Relaxed structures: Ba2Ru7O18

In Ba2Ru7O18, one Ru atom in 7 (site 3 of 4) was replaced by Mn or Co. All runs used one cell of 27 atoms, in which the atoms and the lattice relaxed.

Ba2Ru7O18 (P-1), spin-polarized, relaxed in r2SCAN (doubtful):
{"group": "P-1", "cell": {"a": 6.767, "b": 7.152, "c": 7.527, "alpha": 93.31, "beta": 93.9, "gamma": 115.86}, "sites": [["Ba", "2i", 0.3174, 0.6869, 0.1238], ["O", "2i", 0.0785, 0.2687, 0.9148], ["O", "2i", 0.0878, 0.7675, 0.4478], ["O", "2i", 0.0975, 0.133, 0.2521], ["O", "2i", 0.1041, 0.6019, 0.7702], ["O", "2i", 0.2771, 0.9997, 0.9286], ["O", "2i", 0.2878, 0.1672, 0.6159], ["O", "2i", 0.3202, 0.5157, 0.4788], ["O", "2i", 0.4799, 0.558, 0.8095], ["O", "2i", 0.4932, 0.912, 0.6689], ["Ru", "1a", 0, 0, 0], ["Ru", "2i", 0.1764, 0.379, 0.6951], ["Ru", "2i", 0.2001, 0.8721, 0.6857], ["Ru", "2i", 0.3886, 0.2795, 0.3838]]}

Ba2Ru7O18 (P-1), spin-polarized, relaxed in PBEsol (doubtful):
{"group": "P-1", "cell": {"a": 6.701, "b": 7.098, "c": 7.501, "alpha": 93.36, "beta": 94.67, "gamma": 115.69}, "sites": [["Ba", "2i", 0.3172, 0.6849, 0.1191], ["O", "2i", 0.0815, 0.27, 0.9182], ["O", "2i", 0.0839, 0.7657, 0.4525], ["O", "2i", 0.0928, 0.1324, 0.2492], ["O", "2i", 0.094, 0.5976, 0.7719], ["O", "2i", 0.2767, 0.9992, 0.9305], ["O", "2i", 0.2852, 0.1652, 0.6158], ["O", "2i", 0.3244, 0.5152, 0.4852], ["O", "2i", 0.4764, 0.5561, 0.8043], ["O", "2i", 0.4928, 0.9084, 0.667], ["Ru", "1a", 0, 0, 0], ["Ru", "2i", 0.1749, 0.3792, 0.6977], ["Ru", "2i", 0.2018, 0.8732, 0.6861], ["Ru", "2i", 0.3829, 0.2753, 0.3858]]}

Mn substituting for Ru (site 3 of 4) in Ba2Ru7O18 (P-1), 1 in 7, spin-polarized, relaxed in r2SCAN (doubtful):
27
Lattice="6.732 0.0438 0.0161 -3.0602 6.4122 -0.0332 -0.4881 -0.7638 7.4156" pbc="T T T"
O 4.905 -0.012 0.506
O 3.915 4.606 0.618
Ba -0.019 4.321 0.898
O 2.098 2.688 1.424
O 4.786 2.409 1.732
O 0.156 0.627 1.86
Ru 3.545 3.756 2.253
Ru 4.894 0.571 2.357
O 3.034 0.326 2.457
O 2.061 5.044 2.845
Ru 1.596 1.499 2.853
O -1.939 4.618 3.303
O 0.333 2.943 3.528
O 2.835 2.759 3.839
O 5.147 1.092 4.123
O 1.118 0.617 4.61
Ru 1.527 4.19 4.558
Mn -1.73 5.089 5.032
O 0.127 5.377 4.981
Ru -0.336 1.94 5.155
O 3.007 5.068 5.492
O -1.559 3.342 5.662
O 1.092 3.016 6.014
Ba 3.193 1.354 6.464
O -0.747 1.087 6.781
O -1.686 5.697 6.873
Ru -3.513 5.622 7.344

Mn substituting for Ru (site 3 of 4) in Ba2Ru7O18 (P-1), 1 in 7, spin-polarized, relaxed in PBEsol (doubtful):
27
Lattice="6.6671 0.019 -0.0386 -3.0539 6.3667 -0.012 -0.5408 -0.7595 7.3913" pbc="T T T"
O 4.798 -0.034 0.467
O 3.863 4.624 0.588
Ba -0.034 4.297 0.848
O 2.048 2.684 1.44
O 4.702 2.4 1.663
O 0.101 0.65 1.828
Ru 3.47 3.739 2.213
Ru 4.784 0.578 2.277
O 2.934 0.325 2.452
Ru 1.509 1.452 2.839
O 1.999 5.031 2.809
O -1.999 4.541 3.37
O 0.311 2.905 3.56
O 2.75 2.71 3.794
O 5.089 1.096 4.017
Ru 1.527 4.166 4.51
O 1.059 0.582 4.557
O 0.075 5.293 4.911
Ru -0.386 1.898 5.149
Mn -1.692 5.015 5.06
O 2.978 4.984 5.462
O -1.615 3.275 5.68
O 1.035 2.951 5.949
Ba 3.094 1.313 6.431
O -0.788 1.028 6.793
O -1.698 5.648 6.808
Ru -3.567 5.596 7.334

Co substituting for Ru (site 3 of 4) in Ba2Ru7O18 (P-1), 1 in 7, spin-polarized, relaxed in r2SCAN (doubtful):
27
Lattice="6.7238 0.0458 0.0072 -3.0544 6.3804 -0.0213 -0.4971 -0.7513 7.3977" pbc="T T T"
O 1.804 6.344 0.452
O 3.94 4.606 0.627
Ba -0.025 4.308 0.896
O 2.074 2.675 1.416
O 4.731 2.377 1.729
O 0.195 0.639 1.842
Ru 4.89 0.582 2.32
Ru 3.549 3.766 2.293
O 3.021 0.302 2.451
Ru 1.629 1.503 2.865
O 2.078 5.038 2.85
O -1.916 4.624 3.264
O 0.325 2.944 3.539
O 2.86 2.727 3.88
O 5.131 1.086 4.096
O 1.103 0.613 4.564
Ru 1.526 4.195 4.567
O 0.13 5.344 4.939
Co -1.73 5.095 5.025
Ru -0.376 1.955 5.156
O 3.016 5.03 5.514
O -1.572 3.32 5.618
O 1.072 3.003 6.014
Ba 3.152 1.345 6.453
O -0.775 1.069 6.776
O -1.698 5.682 6.848
Ru -3.499 5.611 7.348

Co substituting for Ru (site 3 of 4) in Ba2Ru7O18 (P-1), 1 in 7, spin-polarized, relaxed in PBEsol (doubtful):
27
Lattice="6.6215 0.0287 -0.0408 -3.0237 6.3318 -0.014 -0.5405 -0.7601 7.4238" pbc="T T T"
O 1.741 6.292 0.45
O 3.853 4.589 0.594
Ba -0.024 4.26 0.837
O 2.063 2.669 1.464
O 4.694 2.386 1.663
O 0.124 0.635 1.831
Ru 3.481 3.739 2.239
Ru 4.767 0.562 2.277
O 2.915 0.3 2.459
O 2.028 4.999 2.843
Ru 1.51 1.444 2.866
O -1.933 4.49 3.364
O 0.29 2.893 3.583
O 2.734 2.718 3.81
O 5.027 1.104 4.022
O 1.029 0.583 4.561
Ru 1.479 4.164 4.555
O 0.105 5.335 4.893
Co -1.715 5.01 5.053
Ru -0.428 1.911 5.166
O 2.95 4.951 5.499
O -1.622 3.25 5.728
O 1.024 2.934 5.972
Ba 3.061 1.303 6.47
O -0.79 1.028 6.826
O -1.685 5.599 6.817
Ru -3.52 5.561 7.351
